Relaxed structures: Ti3Ni13

In Ti3Ni13, one Ni atom in 39 (next to 8 Ni and 4 Ti) was replaced by Fe or Co. All runs used one cell of 48 atoms, in which the atoms and the lattice relaxed.

Fe substituting for Ni (next to 8 Ni and 4 Ti) in Ti3Ni13 (P-6m2), 1 in 39, spin-polarized, relaxed in PBEsol:
{"group": "Amm2", "cell": {"a": 8.169, "b": 15.0, "c": 8.678}, "sites": [["Fe", "2a", 0, 0, 0.1734], ["Ni", "2b", 0.5, 0, 0.3336], ["Ni", "2b", 0.5, 0, 0.8275], ["Ni", "4c", 0.2522, 0, 0.4982], ["Ni", "4d", 0, 0.0811, 0.4151], ["Ni", "4d", 0, 0.0852, 0.9155], ["Ni", "4d", 0, "1/6", 0.6727], ["Ni", "4d", 0, 0.2468, 0.9142], ["Ni", "4e", 0.5, 0.0809, 0.5855], ["Ni", "4e", 0.5, 0.0862, 0.0864], ["Ni", "4e", 0.5, 0.1667, 0.3293], ["Ni", "4e", 0.5, 0.1668, 0.8336], ["Ni", "4e", 0.5, 0.2474, 0.0864], ["Ni", "8f", 0.2518, 0.0845, 0.7499], ["Ni", "8f", 0.2521, 0.1665, 0.9984], ["Ni", "8f", 0.2522, 0.0818, 0.2498], ["Ni", "8f", 0.2522, 0.2493, 0.7511], ["Ti", "2a", 0, 0, 0.6668], ["Ti", "4c", 0.2529, 0, 0.9965], ["Ti", "4d", 0, 0.1665, 0.1673], ["Ti", "8f", 0.2491, 0.167, 0.5]]}

Fe substituting for Ni (next to 8 Ni and 4 Ti) in Ti3Ni13 (P-6m2), 1 in 39, spin-polarized, relaxed in r2SCAN (doubtful):
{"group": "Amm2", "cell": {"a": 8.219, "b": 15.068, "c": 8.712}, "sites": [["Fe", "2a", 0, 0, 0.1754], ["Ni", "2b", 0.5, 0, 0.3339], ["Ni", "2b", 0.5, 0, 0.825], ["Ni", "4c", 0.2517, 0, 0.4987], ["Ni", "4d", 0, 0.0811, 0.4158], ["Ni", "4d", 0, 0.0852, 0.9166], ["Ni", "4d", 0, 0.1664, 0.6739], ["Ni", "4d", 0, 0.2462, 0.9145], ["Ni", "4e", 0.5, 0.0805, 0.5852], ["Ni", "4e", 0.5, 0.0868, 0.0868], ["Ni", "4e", 0.5, 0.1667, 0.8336], ["Ni", "4e", 0.5, 0.1671, 0.3287], ["Ni", "4e", 0.5, 0.2471, 0.0869], ["Ni", "8f", 0.2515, 0.1663, 0.9995], ["Ni", "8f", 0.2515, 0.0842, 0.7492], ["Ni", "8f", 0.2523, 0.2496, 0.7508], ["Ni", "8f", 0.2531, 0.0819, 0.2488], ["Ti", "2a", 0, 0, 0.6675], ["Ti", "4c", 0.2562, 0, 0.9937], ["Ti", "4d", 0, 0.168, 0.1685], ["Ti", "8f", 0.2475, 0.167, 0.4998]]}

Co substituting for Ni (next to 8 Ni and 4 Ti) in Ti3Ni13 (P-6m2), 1 in 39, spin-polarized, relaxed in PBEsol:
{"group": "Amm2", "cell": {"a": 8.16, "b": 14.994, "c": 8.675}, "sites": [["Co", "2a", 0, 0, 0.1727], ["Ni", "2b", 0.5, 0, 0.3336], ["Ni", "2b", 0.5, 0, 0.8287], ["Ni", "4c", 0.2523, 0, 0.4985], ["Ni", "4d", 0, 0.0807, 0.4141], ["Ni", "4d", 0, 0.0861, 0.9131], ["Ni", "4d", 0, 0.1669, 0.672], ["Ni", "4d", 0, 0.2474, 0.9136], ["Ni", "4e", 0.5, 0.0808, 0.5862], ["Ni", "4e", 0.5, 0.0858, 0.086], ["Ni", "4e", 0.5, 0.1666, 0.3286], ["Ni", "4e", 0.5, 0.1667, 0.8334], ["Ni", "4e", 0.5, 0.2474, 0.0862], ["Ni", "8f", 0.2521, 0.2493, 0.751], ["Ni", "8f", 0.2523, 0.0821, 0.2508], ["Ni", "8f", 0.2523, 0.0844, 0.7506], ["Ni", "8f", 0.2525, 0.1668, 0.9981], ["Ti", "2a", 0, 0, 0.6661], ["Ti", "4c", 0.2458, 0, 0.0004], ["Ti", "4d", 0, 0.1653, 0.166], ["Ti", "8f", 0.2486, 0.1667, 0.5002]]}

Co substituting for Ni (next to 8 Ni and 4 Ti) in Ti3Ni13 (P-6m2), 1 in 39, spin-polarized, relaxed in r2SCAN (doubtful):
{"group": "Amm2", "cell": {"a": 8.205, "b": 15.06, "c": 8.708}, "sites": [["Co", "2a", 0, 0, 0.1731], ["Ni", "2b", 0.5, 0, 0.3338], ["Ni", "2b", 0.5, 0, 0.8268], ["Ni", "4c", 0.2521, 0, 0.499], ["Ni", "4d", 0, 0.0806, 0.4139], ["Ni", "4d", 0, 0.0864, 0.9137], ["Ni", "4d", 0, 0.1667, 0.6731], ["Ni", "4d", 0, 0.2468, 0.9137], ["Ni", "4e", 0.5, 0.0804, 0.5863], ["Ni", "4e", 0.5, 0.0863, 0.0865], ["Ni", "4e", 0.5, 0.1668, 0.8335], ["Ni", "4e", 0.5, 0.1668, 0.3285], ["Ni", "4e", 0.5, 0.2469, 0.0868], ["Ni", "8f", 0.2521, 0.2498, 0.7506], ["Ni", "8f", 0.2521, 0.084, 0.7501], ["Ni", "8f", 0.2521, 0.1667, 0.999], ["Ni", "8f", 0.2529, 0.0821, 0.2498], ["Ti", "2a", 0, 0, 0.6662], ["Ti", "4c", 0.2465, 0, 0.9987], ["Ti", "4d", 0, 0.1667, 0.1667], ["Ti", "8f", 0.2471, 0.1668, 0.5002]]}
